Relaxed structures: Cd2HgZnS4

The amount of P in Cd2HgZnS4 was varied, by putting it in place of one S atom (next to 3 Cd and 1 Zn) in cells of 32, 16 and 8 atoms. In each cell the atoms and the lattice relaxed.

Cd2HgZnS4 (Pm), relaxed in r2SCAN:
{"group": "Pm", "cell": {"a": 6.678, "b": 4.058, "c": 7.071, "beta": 90.16}, "sites": [["Cd", "1a", 0.0009, 0, 0.6664], ["Cd", "1b", 0.5002, 0.5, 0.8404], ["Hg", "1a", 0.4889, 0, 0.3249], ["S", "1a", 0.1081, 0, 0.3167], ["S", "1a", 0.6211, 0, 0.6646], ["S", "1b", 0.12, 0.5, 0.8536], ["S", "1b", 0.6513, 0.5, 0.1676], ["Zn", "1b", 0.0015, 0.5, 0.1658]]}

Cd2HgZnS4 (Pm), relaxed in PBEsol:
{"group": "Pm", "cell": {"a": 6.62, "b": 4.027, "c": 7.01, "beta": 90.13}, "sites": [["Cd", "1a", 0.001, 0, 0.6663], ["Cd", "1b", 0.5, 0.5, 0.8401], ["Hg", "1a", 0.4895, 0, 0.3253], ["S", "1a", 0.1084, 0, 0.317], ["S", "1a", 0.6212, 0, 0.6647], ["S", "1b", 0.12, 0.5, 0.8529], ["S", "1b", 0.6502, 0.5, 0.1676], ["Zn", "1b", 0.0017, 0.5, 0.1661]]}

P substituting for S (next to 3 Cd and 1 Zn) in Cd2HgZnS4 (Pm), 6.25% P, relaxed in r2SCAN:
32
Lattice="-6.6991 0 -7.0868 6.7204 0 -7.1068 6.7097 -8.044 -0.01" pbc="T T T"
S 4.435 -6.033 -13.047
S 0.751 -0.019 -11.955
Hg 3.283 -4.058 -11.927
Cd 6.69 -7.966 -9.497
S 10.944 -8.038 -9.491
Cd 6.69 -4.1 -9.497
S 4.148 -4.003 -9.512
S -2.562 -0.019 -9.502
Cd 0.056 -4.01 -9.446
Cd 9.997 -6.033 -8.256
Cd 3.405 -6.033 -8.218
Cd -3.355 -2.034 -8.221
Cd 3.355 -1.988 -8.231
S 0.856 -6.033 -8.123
P 7.527 -6.033 -8.119
S 0.816 -1.961 -8.132
Zn 6.713 -6.033 -5.955
Zn 0.051 -6.033 -5.919
S 4.357 -6.033 -5.886
S -2.33 -2.012 -5.914
Zn 0.014 -1.993 -5.925
S 4.379 -2.01 -5.924
Zn 6.724 -2.029 -5.935
S 0.741 -4.003 -4.858
Hg 9.982 -8.008 -4.841
Hg 3.281 -4.007 -4.752
S 7.444 -4.019 -4.832
S 0.734 -0.003 -4.822
Hg -3.429 -0.015 -4.742
S 4.224 -4.028 -2.384
Cd 0.045 -0.012 -2.349
S 0.805 -2.061 -1.036

P substituting for S (next to 3 Cd and 1 Zn) in Cd2HgZnS4 (Pm), 6.25% P, relaxed in PBEsol:
32
Lattice="-6.643 0 -7.0255 6.6592 0 -7.0407 6.6511 -7.9824 -0.0076" pbc="T T T"
S 4.382 -5.987 -12.929
Hg 3.256 -4.025 -11.812
S 0.742 -0.019 -11.843
S 10.844 -7.975 -9.404
Cd 6.635 -7.907 -9.405
Cd 6.635 -4.067 -9.405
Cd 0.051 -3.98 -9.363
S 4.112 -3.971 -9.424
S -2.539 -0.021 -9.416
Cd 9.907 -5.987 -8.179
Cd -3.332 -2.02 -8.151
Cd 3.319 -1.971 -8.159
S 0.845 -5.987 -8.054
Cd 3.371 -5.987 -8.149
S 0.805 -1.951 -8.065
P 7.457 -5.987 -8.049
Zn 0.049 -5.987 -5.861
Zn 6.654 -5.987 -5.893
S -2.32 -1.997 -5.861
Zn 0.013 -1.978 -5.87
S 4.331 -1.995 -5.869
Zn 6.664 -2.013 -5.878
S 4.311 -5.987 -5.834
Hg 9.899 -7.949 -4.786
S 0.733 -3.972 -4.809
S 7.38 -3.989 -4.785
S 0.729 -0.002 -4.778
Hg 3.253 -3.978 -4.712
Hg -3.398 -0.013 -4.704
S 4.184 -3.999 -2.363
Cd 0.043 -0.011 -2.33
S 0.797 -2.04 -1.032

P substituting for S (next to 3 Cd and 1 Zn) in Cd2HgZnS4 (Pm), 12.5% P, relaxed in r2SCAN:
16
Lattice="-6.7253 3.9986 0.0019 6.7253 3.9986 -0.0019 0.0019 3.9986 -7.1206" pbc="T T T"
S -2.302 5.998 -5.957
Zn -0.019 9.997 -5.957
Zn 0.043 5.998 -5.938
S 4.355 5.998 -5.934
S 0.733 3.993 -4.846
Hg -3.451 7.966 -4.798
S 0.733 8.003 -4.846
Hg 3.274 8.029 -4.8
S -2.531 3.988 -2.416
S 4.194 4.009 -2.417
Cd 0.006 4.061 -2.373
Cd 0.006 7.935 -2.373
Cd -3.36 5.998 -1.142
Cd 3.31 5.998 -1.127
S 0.815 1.999 -1.046
P 0.826 5.998 -0.995

P substituting for S (next to 3 Cd and 1 Zn) in Cd2HgZnS4 (Pm), 12.5% P, relaxed in PBEsol:
16
Lattice="-6.6654 3.9663 -0.0005 6.6654 3.9663 0.0005 -0.0005 3.9663 -7.0577" pbc="T T T"
S -2.291 5.949 -5.906
Zn 0.043 5.949 -5.884
S 4.305 5.949 -5.883
Zn -0.022 9.916 -5.897
S 0.728 3.959 -4.8
Hg -3.418 7.902 -4.754
S 0.728 7.94 -4.8
Hg 3.248 7.963 -4.754
S -2.508 3.955 -2.396
Cd 0.007 4.03 -2.352
S 4.157 3.978 -2.395
Cd 0.007 7.869 -2.352
Cd -3.335 5.949 -1.138
Cd 3.281 5.949 -1.118
S 0.805 1.983 -1.044
P 0.819 5.949 -0.988

P substituting for S (next to 3 Cd and 1 Zn) in Cd2HgZnS4 (Pm), 25% P, relaxed in r2SCAN:
8
Lattice="0 -3.8938 0 -6.7989 0 0.0025 0.0026 0 -7.2059" pbc="T T T"
S -2.35 -1.947 -6.05
Zn -0.001 -1.947 -6.015
S -6.047 0 -4.876
Hg -3.503 0 -4.846
S -2.539 0 -2.486
Cd -0.016 0 -2.412
Cd -3.443 -1.947 -1.146
P -5.941 -1.947 -0.984

P substituting for S (next to 3 Cd and 1 Zn) in Cd2HgZnS4 (Pm), 25% P, relaxed in PBEsol:
8
Lattice="0 -3.8877 0 -6.7154 0 0.0012 0.0012 0 -7.1214" pbc="T T T"
S -2.336 -1.944 -5.977
Zn -6.711 -1.944 -5.942
S -5.973 0 -4.824
Hg -3.449 0 -4.784
S -2.509 0 -2.443
Cd 0 0 -2.381
Cd -3.407 -1.944 -1.138
P -5.884 -1.944 -0.991
